Relaxed structures: CaScZn4

In CaScZn4, every Ca atom was replaced by Mg, Sr, Ba or Eu. Each began in the structure of CaScZn4, and the atoms and the lattice relaxed within its symmetry.

CaScZn4 (Pmmm), relaxed in PBEsol (our DFT code):
{"group": "Pmmm", "cell": {"a": 3.273, "b": 4.378, "c": 7.645}, "sites": [["Ca", "1a", 0, 0, 0], ["Sc", "1g", 0, 0.5, 0.5], ["Zn", "2s", 0.5, 0, 0.3407], ["Zn", "2t", 0.5, 0.5, 0.177]]}

CaScZn4 (Pmmm), relaxed in SOGGA11 (VASP):
{"group": "Pmmm", "cell": {"a": 3.49, "b": 4.533, "c": 7.925}, "sites": [["Ca", "1a", 0, 0, 0], ["Sc", "1g", 0, 0.5, 0.5], ["Zn", "2s", 0.5, 0, 0.3417], ["Zn", "2t", 0.5, 0.5, 0.1781]]}

MgScZn4 (Pmmm), unstable to distortion according to a learned potential, relaxed in SOGGA11 (VASP):
{"group": "Pmmm", "cell": {"a": 3.219, "b": 4.481, "c": 7.719}, "sites": [["Mg", "1a", 0, 0, 0], ["Sc", "1g", 0, 0.5, 0.5], ["Zn", "2s", 0.5, 0, 0.3334], ["Zn", "2t", 0.5, 0.5, 0.1667]]}

MgScZn4 (Pmmm), unstable to distortion according to a learned potential, relaxed in r2SCAN (our DFT code):
{"group": "Pmmm", "cell": {"a": 3.101, "b": 4.345, "c": 7.485}, "sites": [["Mg", "1a", 0, 0, 0], ["Sc", "1g", 0, 0.5, 0.5], ["Zn", "2s", 0.5, 0, 0.3332], ["Zn", "2t", 0.5, 0.5, 0.1663]]}

MgScZn4 (Pmmm), unstable to distortion according to a learned potential, relaxed in HSE06 (our DFT code):
{"group": "Pmmm", "cell": {"a": 3.121, "b": 4.406, "c": 7.604}, "sites": [["Mg", "1a", 0, 0, 0], ["Sc", "1g", 0, 0.5, 0.5], ["Zn", "2s", 0.5, 0, 0.3337], ["Zn", "2t", 0.5, 0.5, 0.1668]]}

SrScZn4 (Pmmm), unstable to distortion according to a learned potential, relaxed in SOGGA11 (VASP):
{"group": "Pmmm", "cell": {"a": 3.623, "b": 4.565, "c": 8.246}, "sites": [["Sc", "1g", 0, 0.5, 0.5], ["Sr", "1a", 0, 0, 0], ["Zn", "2s", 0.5, 0, 0.3485], ["Zn", "2t", 0.5, 0.5, 0.1988]]}

SrScZn4 (Pmmm), unstable to distortion according to a learned potential, relaxed in r2SCAN (our DFT code):
{"group": "Pmmm", "cell": {"a": 3.407, "b": 4.435, "c": 8.038}, "sites": [["Sc", "1g", 0, 0.5, 0.5], ["Sr", "1a", 0, 0, 0], ["Zn", "2s", 0.5, 0, 0.3483], ["Zn", "2t", 0.5, 0.5, 0.1972]]}

SrScZn4 (Pmmm), unstable to distortion according to a learned potential, relaxed in HSE06 (our DFT code):
{"group": "Pmmm", "cell": {"a": 3.359, "b": 4.52, "c": 8.219}, "sites": [["Sc", "1g", 0, 0.5, 0.5], ["Sr", "1a", 0, 0, 0], ["Zn", "2s", 0.5, 0, 0.3491], ["Zn", "2t", 0.5, 0.5, 0.1959]]}

BaScZn4 (Pmmm), unstable to distortion according to a learned potential, relaxed in LDA (GPAW):
{"group": "Pmmm", "cell": {"a": 3.254, "b": 4.371, "c": 8.388}, "sites": [["Ba", "1a", 0, 0, 0], ["Sc", "1g", 0, 0.5, 0.5], ["Zn", "2s", 0.5, 0, 0.357], ["Zn", "2t", 0.5, 0.5, 0.2217]]}

BaScZn4 (Pmmm), unstable to distortion according to a learned potential, relaxed in SOGGA11 (VASP):
{"group": "Pmmm", "cell": {"a": 3.548, "b": 4.583, "c": 8.739}, "sites": [["Ba", "1a", 0, 0, 0], ["Sc", "1g", 0, 0.5, 0.5], ["Zn", "2s", 0.5, 0, 0.3562], ["Zn", "2t", 0.5, 0.5, 0.2183]]}

BaScZn4 (Pmmm), unstable to distortion according to a learned potential, relaxed in r2SCAN (our DFT code):
{"group": "Pmmm", "cell": {"a": 3.389, "b": 4.458, "c": 8.62}, "sites": [["Ba", "1a", 0, 0, 0], ["Sc", "1g", 0, 0.5, 0.5], ["Zn", "2s", 0.5, 0, 0.3578], ["Zn", "2t", 0.5, 0.5, 0.2246]]}

BaScZn4 (Pmmm), unstable to distortion according to a learned potential, relaxed in HSE06 (our DFT code):
{"group": "Pmmm", "cell": {"a": 3.327, "b": 4.558, "c": 8.749}, "sites": [["Ba", "1a", 0, 0, 0], ["Sc", "1g", 0, 0.5, 0.5], ["Zn", "2s", 0.5, 0, 0.3566], ["Zn", "2t", 0.5, 0.5, 0.2194]]}

EuScZn4 (Pmmm), spin-polarized, relaxed in SOGGA11 (VASP):
{"group": "Pmmm", "cell": {"a": 3.514, "b": 4.543, "c": 8.023}, "sites": [["Eu", "1a", 0, 0, 0], ["Sc", "1g", 0, 0.5, 0.5], ["Zn", "2s", 0.5, 0, 0.344], ["Zn", "2t", 0.5, 0.5, 0.1846]]}

EuScZn4 (Pmmm), spin-polarized, relaxed in r2SCAN (our DFT code):
{"group": "Pmmm", "cell": {"a": 3.318, "b": 4.427, "c": 7.858}, "sites": [["Eu", "1a", 0, 0, 0], ["Sc", "1g", 0, 0.5, 0.5], ["Zn", "2s", 0.5, 0, 0.3449], ["Zn", "2t", 0.5, 0.5, 0.1852]]}

EuScZn4 (Pmmm), spin-polarized, relaxed in HSE06 (our DFT code):
{"group": "Pmmm", "cell": {"a": 3.296, "b": 4.527, "c": 8.106}, "sites": [["Eu", "1a", 0, 0, 0], ["Sc", "1g", 0, 0.5, 0.5], ["Zn", "2s", 0.5, 0, 0.3472], ["Zn", "2t", 0.5, 0.5, 0.1889]]}

SrScZn4 (Pmmm), held on the lattice of CaScZn4, relaxed in PBEsol (our DFT code):
{"group": "Pmmm", "cell": {"a": 3.273, "b": 4.378, "c": 7.645}, "sites": [["Sc", "1g", 0, 0.5, 0.5], ["Sr", "1a", 0, 0, 0], ["Zn", "2s", 0.5, 0, 0.3452], ["Zn", "2t", 0.5, 0.5, 0.1867]]}

SrScZn4 (Pmmm), held on the lattice of CaScZn4, relaxed in SOGGA11 (VASP):
{"group": "Pmmm", "cell": {"a": 3.49, "b": 4.534, "c": 7.925}, "sites": [["Sc", "1g", 0, 0.5, 0.5], ["Sr", "1a", 0, 0, 0], ["Zn", "2s", 0.5, 0, 0.3456], ["Zn", "2t", 0.5, 0.5, 0.1892]]}

SrScZn4 (Pmmm), held on the lattice of CaScZn4, relaxed in r2SCAN (our DFT code):
{"group": "Pmmm", "cell": {"a": 3.338, "b": 4.393, "c": 7.692}, "sites": [["Sc", "1g", 0, 0.5, 0.5], ["Sr", "1a", 0, 0, 0], ["Zn", "2s", 0.5, 0, 0.3456], ["Zn", "2t", 0.5, 0.5, 0.1882]]}

SrScZn4 (Pmmm), held on the lattice of CaScZn4, relaxed in HSE06 (our DFT code):
{"group": "Pmmm", "cell": {"a": 3.319, "b": 4.472, "c": 7.858}, "sites": [["Sc", "1g", 0, 0.5, 0.5], ["Sr", "1a", 0, 0, 0], ["Zn", "2s", 0.5, 0, 0.3463], ["Zn", "2t", 0.5, 0.5, 0.1873]]}
